Relaxed structures: Al6C3N2

In Al6C3N2, one C atom in 12 (6-fold site) was replaced by F, S or Se. All runs used one cell of 44 atoms, in which the atoms and the lattice relaxed.

S substituting for C (6-fold site) in Al6C3N2 (R-3m), 1 in 12, spin-polarized, relaxed in r2SCAN (our DFT code):
{"group": "R-3m", "cell": {"a": 6.584, "c": 40.627}, "sites": [["Al", "6c", 0, 0, 0.0876], ["Al", "6c", 0, 0, 0.1887], ["Al", "6c", 0, 0, 0.3078], ["Al", "18h", 0.0003, 0.5002, 0.8108], ["Al", "18h", 0.0015, 0.5008, 0.9115], ["Al", "18h", 0.0584, 0.5292, 0.3061], ["C", "6c", 0, 0, 0.1352], ["C", "9e", 0, 0.5, 0], ["C", "18h", 0.0004, 0.5002, 0.8644], ["N", "6c", 0, 0, 0.2629], ["N", "18h", 0.0019, 0.501, 0.7378], ["S", "3a", 0, 0, 0]]}

S substituting for C (6-fold site) in Al6C3N2 (R-3m), 1 in 12, spin-polarized, relaxed in PBEsol (our DFT code):
{"group": "R-3m", "cell": {"a": 6.586, "c": 40.693}, "sites": [["Al", "6c", 0, 0, 0.0877], ["Al", "6c", 0, 0, 0.1888], ["Al", "6c", 0, 0, 0.3076], ["Al", "18h", 0.0003, 0.5001, 0.8108], ["Al", "18h", 0.0014, 0.5007, 0.9115], ["Al", "18h", 0.0574, 0.5287, 0.3061], ["C", "6c", 0, 0, 0.1352], ["C", "9e", 0, 0.5, 0], ["C", "18h", 0.0004, 0.5002, 0.8643], ["N", "6c", 0, 0, 0.2627], ["N", "18h", 0.0021, 0.5011, 0.7381], ["S", "3a", 0, 0, 0]]}

S substituting for C (6-fold site) in Al6C3N2 (R-3m), 1 in 12, spin-polarized, relaxed in r2SCAN+D4 (our DFT code):
{"group": "R-3m", "cell": {"a": 6.566, "c": 40.522}, "sites": [["Al", "6c", 0, 0, 0.0876], ["Al", "6c", 0, 0, 0.1887], ["Al", "6c", 0, 0, 0.3078], ["Al", "18h", 0.0003, 0.5002, 0.8108], ["Al", "18h", 0.0015, 0.5008, 0.9115], ["Al", "18h", 0.0583, 0.5291, 0.3061], ["C", "6c", 0, 0, 0.1352], ["C", "9e", 0, 0.5, 0], ["C", "18h", 0.0004, 0.5002, 0.8644], ["N", "6c", 0, 0, 0.2629], ["N", "18h", 0.0021, 0.501, 0.7379], ["S", "3a", 0, 0, 0]]}

S substituting for C (6-fold site) in Al6C3N2 (R-3m), 1 in 12, spin-polarized, relaxed in HSE06 (VASP):
{"group": "R-3m", "cell": {"a": 6.571, "c": 40.631}, "sites": [["Al", "6c", 0, 0, 0.0876], ["Al", "6c", 0, 0, 0.1887], ["Al", "6c", 0, 0, 0.3077], ["Al", "18h", 0.0003, 0.5002, 0.8108], ["Al", "18h", 0.0015, 0.5007, 0.9115], ["Al", "18h", 0.0582, 0.5291, 0.306], ["C", "6c", 0, 0, 0.1351], ["C", "9e", 0, 0.5, 0], ["C", "18h", 0.0004, 0.5002, 0.8644], ["N", "6c", 0, 0, 0.2629], ["N", "18h", 0.0022, 0.5011, 0.7378], ["S", "3a", 0, 0, 0]]}

Se substituting for C (6-fold site) in Al6C3N2 (R-3m), 1 in 12, spin-polarized, relaxed in r2SCAN (our DFT code):
{"group": "R-3m", "cell": {"a": 6.606, "c": 40.69}, "sites": [["Al", "6c", 0, 0, 0.0877], ["Al", "6c", 0, 0, 0.1886], ["Al", "6c", 0, 0, 0.3077], ["Al", "18h", 0.0003, 0.5002, 0.8109], ["Al", "18h", 0.0016, 0.5008, 0.9112], ["Al", "18h", 0.0626, 0.5313, 0.3057], ["C", "6c", 0, 0, 0.1352], ["C", "9e", 0, 0.5, 0], ["C", "18h", 0.0006, 0.5003, 0.8643], ["N", "6c", 0, 0, 0.2628], ["N", "18h", 0.001, 0.5005, 0.7382], ["Se", "3a", 0, 0, 0]]}

Se substituting for C (6-fold site) in Al6C3N2 (R-3m), 1 in 12, spin-polarized, relaxed in PBEsol (our DFT code):
{"group": "R-3m", "cell": {"a": 6.607, "c": 40.764}, "sites": [["Al", "6c", 0, 0, 0.0877], ["Al", "6c", 0, 0, 0.1886], ["Al", "6c", 0, 0, 0.3076], ["Al", "18h", 0.0003, 0.5001, 0.8108], ["Al", "18h", 0.0015, 0.5007, 0.9113], ["Al", "18h", 0.0624, 0.5312, 0.3056], ["C", "6c", 0, 0, 0.1353], ["C", "9e", 0, 0.5, 0], ["C", "18h", 0.0006, 0.5003, 0.8642], ["N", "6c", 0, 0, 0.2626], ["N", "18h", 0.0015, 0.5007, 0.7385], ["Se", "3a", 0, 0, 0]]}

Se substituting for C (6-fold site) in Al6C3N2 (R-3m), 1 in 12, spin-polarized, relaxed in r2SCAN+D4 (our DFT code):
{"group": "R-3m", "cell": {"a": 6.588, "c": 40.583}, "sites": [["Al", "6c", 0, 0, 0.0877], ["Al", "6c", 0, 0, 0.1886], ["Al", "6c", 0, 0, 0.3077], ["Al", "18h", 0.0003, 0.5002, 0.8109], ["Al", "18h", 0.0017, 0.5008, 0.9113], ["Al", "18h", 0.0625, 0.5312, 0.3057], ["C", "6c", 0, 0, 0.1352], ["C", "9e", 0, 0.5, 0], ["C", "18h", 0.0006, 0.5003, 0.8643], ["N", "6c", 0, 0, 0.2628], ["N", "18h", 0.0011, 0.5006, 0.7382], ["Se", "3a", 0, 0, 0]]}

Se substituting for C (6-fold site) in Al6C3N2 (R-3m), 1 in 12, spin-polarized, relaxed in HSE06 (VASP):
{"group": "R-3m", "cell": {"a": 6.593, "c": 40.692}, "sites": [["Al", "6c", 0, 0, 0.0877], ["Al", "6c", 0, 0, 0.1886], ["Al", "6c", 0, 0, 0.3076], ["Al", "18h", 0.0003, 0.5002, 0.8108], ["Al", "18h", 0.0016, 0.5008, 0.9112], ["Al", "18h", 0.0623, 0.5311, 0.3056], ["C", "6c", 0, 0, 0.1352], ["C", "9e", 0, 0.5, 0], ["C", "18h", 0.0006, 0.5003, 0.8643], ["N", "6c", 0, 0, 0.2628], ["N", "18h", 0.0012, 0.5006, 0.7381], ["Se", "3a", 0, 0, 0]]}
